Relaxed structures: FeCo3B4

One point defect at a time was put into FeCo3B4: Fe vacancy; Co vacancy (site 2 of 3). The perfect cell has 32 atoms. Its lattice was held, and the atoms relaxed.

A neutral Fe vacancy in FeCo3B4 (Pm), 32-atom cell, spin-polarized, relaxed in r2SCAN:
31
Lattice="-3.8716 0 -5.1767 3.9723 0 -5.2217 3.9219 -6.0238 -0.0225" pbc="T T T"
B 2.052 -3.01 -9.663
B 3.023 -4.514 -9.309
Co 1.067 -1.49 -8.574
Co 3.035 -3.016 -7.798
Co -0.89 0 -7.819
B 1.068 0 -7.088
B 1.07 -3.01 -7.044
B 4.011 -4.532 -6.745
B 0.089 -1.492 -6.723
Co 5.995 -4.583 -5.975
Co 2.073 -1.44 -5.952
Co 1.978 -4.571 -5.944
Co -1.944 -1.453 -5.922
Fe 0.033 -2.976 -5.207
Fe 3.955 -3.048 -5.23
Fe 0.052 0 -5.196
B 2.002 -3.014 -4.464
B -1.907 0 -4.429
B 2.035 0 -4.44
B 2.955 -4.516 -4.085
B -0.967 -1.508 -4.063
B 2.972 -1.51 -4.11
Co 1.016 -4.534 -3.375
Co 4.951 -4.507 -3.349
Co 1.03 -1.516 -3.326
Co 2.985 -3.008 -2.599
Co -0.924 0 -2.554
B 1.02 -3.014 -1.845
B 0.966 0 -1.792
B 3.948 -4.516 -1.506
B 0.026 -1.507 -1.483

A neutral Fe vacancy in FeCo3B4 (Pm), 32-atom cell, spin-polarized, relaxed in PBEsol:
31
Lattice="-3.8782 0 -5.1267 3.9201 0 -5.1272 3.8992 -6.0529 -0.0002" pbc="T T T"
B 1.984 -3.023 -9.522
B 2.976 -4.534 -9.175
Co 1.015 -1.491 -8.45
Co 2.98 -3.026 -7.677
Co -0.938 0 -7.718
B 1.01 0 -6.976
B 1.022 -3.022 -6.928
B 3.933 -4.553 -6.617
B 0.034 -1.5 -6.617
Co 5.912 -4.615 -5.854
Co 2.013 -1.438 -5.854
Co 1.936 -4.584 -5.848
Co -1.963 -1.469 -5.848
Fe 0.002 -3.004 -5.133
Fe 3.902 -3.049 -5.133
Fe 0.014 0 -5.116
B 1.963 -3.03 -4.395
B -1.916 0 -4.389
B 1.975 0 -4.36
B 2.93 -4.538 -4.029
B -0.969 -1.515 -4.029
B 2.955 -1.519 -4.048
Co 0.994 -4.562 -3.323
Co 4.908 -4.524 -3.293
Co 1.009 -1.529 -3.292
Co 2.959 -3.027 -2.55
Co -0.926 0 -2.518
B 1.001 -3.031 -1.801
B 0.967 0 -1.762
B 3.917 -4.544 -1.45
B 0.018 -1.509 -1.449

A neutral Co vacancy (site 2 of 3) in FeCo3B4 (Pm), 32-atom cell, spin-polarized, relaxed in r2SCAN:
31
Lattice="-3.8716 0 -5.1767 3.9723 0 -5.2217 3.9219 -6.0238 -0.0225" pbc="T T T"
B 2.06 -3.013 -9.649
B 2.98 -4.518 -9.326
Co 1.068 -1.491 -8.536
Co 3.026 -3 -7.791
Co -0.896 -0.012 -7.768
B 4.993 -6.01 -7.068
B 1.068 -3.004 -7.061
B 4.03 -4.518 -6.72
B 0.076 -1.52 -6.701
Co 2.049 -4.518 -5.956
Co 2.024 -1.474 -5.959
Co -1.897 -1.538 -5.936
Fe 0.021 -5.963 -5.207
Fe 3.978 -5.996 -5.228
Fe 0.021 -3.073 -5.207
Fe 3.978 -3.039 -5.228
B 5.931 -6.023 -4.473
B 2.005 -6.016 -4.448
B 2.005 -3.02 -4.448
B 2.953 -4.518 -4.08
B -0.972 -1.508 -4.063
B 2.95 -1.504 -4.086
Co 4.962 -4.518 -3.421
Co 1.009 -4.518 -3.292
Co 1.018 -1.521 -3.337
Co 2.983 -5.992 -2.598
Co 2.983 -3.043 -2.598
B 1.017 -0.008 -1.862
B 1.021 -3.026 -1.847
B 4.014 -4.518 -1.551
B 0.026 -1.492 -1.502

A neutral Co vacancy (site 2 of 3) in FeCo3B4 (Pm), 32-atom cell, spin-polarized, relaxed in PBEsol:
31
Lattice="-3.8782 0 -5.1267 3.9201 0 -5.1272 3.8992 -6.0529 -0.0002" pbc="T T T"
B 1.989 -3.036 -9.52
B 2.923 -4.54 -9.196
Co 1.021 -1.505 -8.433
Co 2.973 -3.012 -7.677
Co -0.926 -0.014 -7.677
B 4.924 -6.043 -6.925
B 1.017 -3.019 -6.946
B 3.959 -4.54 -6.601
B 0.033 -1.523 -6.591
Co 1.983 -4.54 -5.863
Co -1.926 -1.535 -5.851
Co 1.973 -1.491 -5.851
Fe -0.01 -5.982 -5.13
Fe 3.925 -5.994 -5.122
Fe -0.01 -3.098 -5.13
Fe 3.925 -3.085 -5.122
B 1.962 -6.043 -4.376
B 5.867 -6.043 -4.394
B 1.962 -3.036 -4.376
B 2.924 -4.54 -4.014
B -0.958 -1.518 -4.038
B 2.941 -1.509 -4.038
Co 0.994 -4.54 -3.25
Co 4.917 -4.54 -3.337
Co 1 -1.522 -3.306
Co 2.953 -6.031 -2.546
Co 2.953 -3.048 -2.546
B 1.004 -3.036 -1.798
B 0.996 -0.008 -1.819
B 3.944 -4.54 -1.489
B 0.012 -1.504 -1.464
